LiAl5S8 (F-43m)

LiAl5S8 was built from CuAl5S8 (F-43m) by replacing Cu by Li.

Method
PBE: plane-wave DFT (GPAW), gave the structure
PBE0: hybrid DFT (VASP), at the PBE geometry
PET-OMat-S+D3(BJ): machine-learned potential, relaxed for itself

Computing times, on virtual CPUs of a shared server
Method | k-points | One run
PBE (GPAW) | 4×4×4 | 69 s on 2 CPUs
PBE0 (VASP) | 2×2×2 | not given
PET-OMat-S+D3(BJ) | n/a | under 1 s on 1 CPU
One run is the wall time to compute the 14-atom cell from scratch, at fixed geometry with those k-points, plus any analysis of its bands, orbitals and charges, which differs between methods.

The formation energy's elemental references include the S8 molecule. In PBE, the valence edge lies off the points of symmetry and was only roughly located, which at times puts the hole mass 10% or more off.

Properties
Band gap (eV): PBE gives 2.20, PBE0 gives 3.90
Formation energy (eV/atom): PBE gives −1.130, PET-OMat-S+D3(BJ) gives −1.262
Volume per atom (Å³): PBE gives 18.28, PET-OMat-S+D3(BJ) gives 17.50
Bulk modulus (GPa): PBE gives 76, PET-OMat-S+D3(BJ) gives 84
Harmonic-mean electron mass (m_e): PBE gives 0.331
Harmonic-mean hole mass (m_e): PBE gives 0.86
Shear modulus (GPa): PBE gives 38, PET-OMat-S+D3(BJ) gives 44
Debye temperature from elasticity (K): PBE gives 481, PET-OMat-S+D3(BJ) gives 514

In PBE the gap is nearly direct; the valence edge is mainly S p. In VASP, PBE gives a harmonic-mean electron mass of 0.403 m_e.

Stability
At 0 K, PBE finds no imaginary vibration at the zone centre.

Structure
{"space_group": "F-43m (No. 216)", "abc_angstrom": [10.079, 10.079, 10.079], "angles": [90, 90, 90], "sites": [["Al", "16e", 0.1174, 0.1174, 0.8826], ["Al", "4b", 0, 0, 0.5], ["S", "16e", 0.117, 0.117, 0.117], ["S", "16e", 0.1337, 0.1337, 0.6337], ["Li", "4c", 0.25, 0.25, 0.25]]}

Li has 4 S at 2.32 Å.